Relaxed structures: LaScC

One point defect at a time was put into LaScC: C vacancy; Sc interstitial; N interstitial. The perfect cell has 36 atoms. Its lattice was held, and the atoms relaxed.

LaScC (Pmmn), relaxed in PBEsol:
{"group": "Pmmn", "origin": 2, "cell": {"a": 3.491, "b": 4.58, "c": 8.329}, "sites": [["C", "2b", 0.25, 0.75, 0.6078], ["La", "2a", 0.25, 0.25, 0.1788], ["Sc", "2a", 0.25, 0.25, 0.5732]]}

A neutral C vacancy in LaScC (Pmmn), 36-atom cell, relaxed in r2SCAN:
{"group": "Amm2", "cell": {"a": 10.685, "b": 9.246, "c": 17.009}, "sites": [["C", "2a", 0, 0, 0.952], ["C", "4c", 0.3304, 0, 0.4463], ["C", "4c", 0.3329, 0, 0.9481], ["C", "4e", 0.5, 0.2495, 0.5507], ["C", "8f", 0.1657, 0.2478, 0.5514], ["La", "2b", 0.5, 0, 0.3394], ["La", "2b", 0.5, 0, 0.8409], ["La", "4c", 0.1675, 0, 0.8428], ["La", "4c", 0.1759, 0, 0.3376], ["La", "4d", 0, 0.2446, 0.6601], ["La", "8f", 0.3353, 0.2492, 0.6589], ["Sc", "2b", 0.5, 0, 0.035], ["Sc", "2b", 0.5, 0, 0.5344], ["Sc", "4c", 0.1678, 0, 0.0382], ["Sc", "4c", 0.174, 0, 0.5395], ["Sc", "4d", 0, 0.243, 0.9657], ["Sc", "8f", 0.3323, 0.2496, 0.9633]]}

A neutral C vacancy in LaScC (Pmmn), 36-atom cell, relaxed in PBEsol:
{"group": "Amm2", "cell": {"a": 10.474, "b": 9.16, "c": 16.657}, "sites": [["C", "2a", 0, 0, 0.9504], ["C", "4c", 0.3303, 0, 0.4444], ["C", "4c", 0.333, 0, 0.9464], ["C", "4e", 0.5, 0.2496, 0.5523], ["C", "8f", 0.1655, 0.2474, 0.5531], ["La", "2b", 0.5, 0, 0.3374], ["La", "2b", 0.5, 0, 0.8395], ["La", "4c", 0.1667, 0, 0.8412], ["La", "4c", 0.1752, 0, 0.3362], ["La", "4d", 0, 0.2463, 0.662], ["La", "8f", 0.3348, 0.2486, 0.6603], ["Sc", "2b", 0.5, 0, 0.0367], ["Sc", "2b", 0.5, 0, 0.5352], ["Sc", "4c", 0.1677, 0, 0.0396], ["Sc", "4c", 0.1743, 0, 0.54], ["Sc", "4d", 0, 0.2437, 0.9643], ["Sc", "8f", 0.3324, 0.2492, 0.9621]]}

A neutral Sc interstitial in LaScC (Pmmn), 36-atom cell, relaxed in r2SCAN (doubtful: the result may have an error that comes from the set-up or the analysis):
37
Lattice="0 9.2456 0 0 -4.6228 -8.5045 -10.6845 0 0" pbc="T T T"
La -10.636 2.94 -7.618
La -7.1 4.733 -6.989
La -3.489 4.733 -6.989
La -10.636 -0.035 -6.872
La -7.11 0.115 -6.857
La -3.478 0.115 -6.857
Sc -10.636 5.522 -6.527
C -8.938 4.712 -5.24
C -1.65 4.712 -5.24
C -5.294 0.105 -5.073
C -5.294 4.702 -5.116
C -8.826 0.113 -4.969
C -1.762 0.113 -4.969
Sc -5.294 -2.222 -4.82
Sc -5.294 2.413 -4.815
Sc -8.848 -2.171 -4.738
Sc -1.74 -2.171 -4.738
Sc -8.882 2.389 -4.739
Sc -1.706 2.389 -4.739
Sc -7.098 4.703 -3.669
Sc -3.49 4.703 -3.669
Sc -7.041 0.105 -3.551
Sc -3.547 0.105 -3.551
Sc -10.636 4.719 -3.615
Sc -10.636 0.077 -3.542
C -7.082 2.429 -3.31
C -3.506 2.429 -3.31
C -7.057 6.998 -3.342
C -3.531 6.998 -3.342
C -10.636 2.406 -3.163
C -10.636 6.984 -3.218
La -5.294 2.484 -1.513
La -5.294 6.932 -1.51
La -8.824 2.366 -1.423
La -1.764 2.366 -1.423
La -8.766 7 -1.45
La -1.822 7 -1.45

A neutral Sc interstitial in LaScC (Pmmn), 36-atom cell, relaxed in PBEsol (doubtful: the result may have an error that comes from the set-up or the analysis):
37
Lattice="0 9.16 0 0 -4.58 -8.3286 -10.4739 0 0" pbc="T T T"
La -10.427 2.952 -7.413
La -6.942 4.671 -6.886
La -3.437 4.671 -6.886
La -10.427 -0.032 -6.731
La -6.984 0.13 -6.731
La -3.395 0.13 -6.731
Sc -10.427 5.508 -6.433
C -8.76 4.666 -5.174
C -1.619 4.666 -5.174
C -5.19 0.098 -4.993
C -5.19 4.653 -5.048
C -8.654 0.109 -4.889
C -1.726 0.109 -4.889
Sc -8.664 -2.154 -4.658
Sc -5.19 -2.201 -4.748
Sc -1.716 -2.154 -4.658
Sc -8.695 2.365 -4.656
Sc -5.19 2.382 -4.734
Sc -1.684 2.365 -4.656
Sc -6.963 4.656 -3.589
Sc -3.416 4.656 -3.589
Sc -10.427 4.671 -3.545
Sc -10.427 0.077 -3.422
Sc -6.897 0.099 -3.442
Sc -3.483 0.099 -3.442
C -6.942 2.403 -3.202
C -3.437 2.403 -3.202
C -6.914 6.93 -3.247
C -3.466 6.93 -3.247
C -10.427 2.388 -3.094
C -10.427 6.911 -3.135
La -5.19 6.813 -1.457
La -8.65 2.361 -1.372
La -1.729 2.361 -1.372
La -5.19 2.482 -1.443
La -8.596 6.938 -1.4
La -1.784 6.938 -1.4

A neutral N interstitial in LaScC (Pmmn), 36-atom cell, relaxed in r2SCAN:
{"group": "Amm2", "cell": {"a": 10.685, "b": 9.246, "c": 17.009}, "sites": [["C", "2a", 0, 0, 0.4468], ["C", "2a", 0, 0, 0.9527], ["C", "4c", 0.3315, 0, 0.9478], ["C", "4c", 0.3316, 0, 0.4466], ["C", "4e", 0.5, 0.2466, 0.0469], ["C", "8f", 0.1669, 0.2484, 0.5535], ["La", "2b", 0.5, 0, 0.3404], ["La", "2b", 0.5, 0, 0.8372], ["La", "4c", 0.1631, 0, 0.8449], ["La", "4c", 0.1663, 0, 0.3395], ["La", "4d", 0, 0.2416, 0.6604], ["La", "8f", 0.3442, 0.2184, 0.6611], ["N", "2b", 0.5, 0, 0.6703], ["Sc", "2b", 0.5, 0, 0.0346], ["Sc", "2b", 0.5, 0, 0.5368], ["Sc", "4c", 0.1659, 0, 0.5332], ["Sc", "4c", 0.1687, 0, 0.0392], ["Sc", "4d", 0, 0.2494, 0.9671], ["Sc", "8f", 0.333, 0.2493, 0.9649]]}

A neutral N interstitial in LaScC (Pmmn), 36-atom cell, relaxed in PBEsol:
{"group": "Amm2", "cell": {"a": 10.474, "b": 9.16, "c": 16.657}, "sites": [["C", "2a", 0, 0, 0.4439], ["C", "2a", 0, 0, 0.9516], ["C", "4c", 0.3312, 0, 0.9473], ["C", "4c", 0.3317, 0, 0.4433], ["C", "4e", 0.5, 0.2469, 0.0486], ["C", "8f", 0.1667, 0.248, 0.5554], ["La", "2b", 0.5, 0, 0.3375], ["La", "2b", 0.5, 0, 0.8364], ["La", "4c", 0.1631, 0, 0.8437], ["La", "4c", 0.1666, 0, 0.3371], ["La", "4d", 0, 0.2407, 0.6619], ["La", "8f", 0.344, 0.2174, 0.6626], ["N", "2b", 0.5, 0, 0.6726], ["Sc", "2b", 0.5, 0, 0.0371], ["Sc", "2b", 0.5, 0, 0.5372], ["Sc", "4c", 0.166, 0, 0.5339], ["Sc", "4c", 0.1684, 0, 0.0409], ["Sc", "4d", 0, 0.2496, 0.9657], ["Sc", "8f", 0.3329, 0.2494, 0.9637]]}
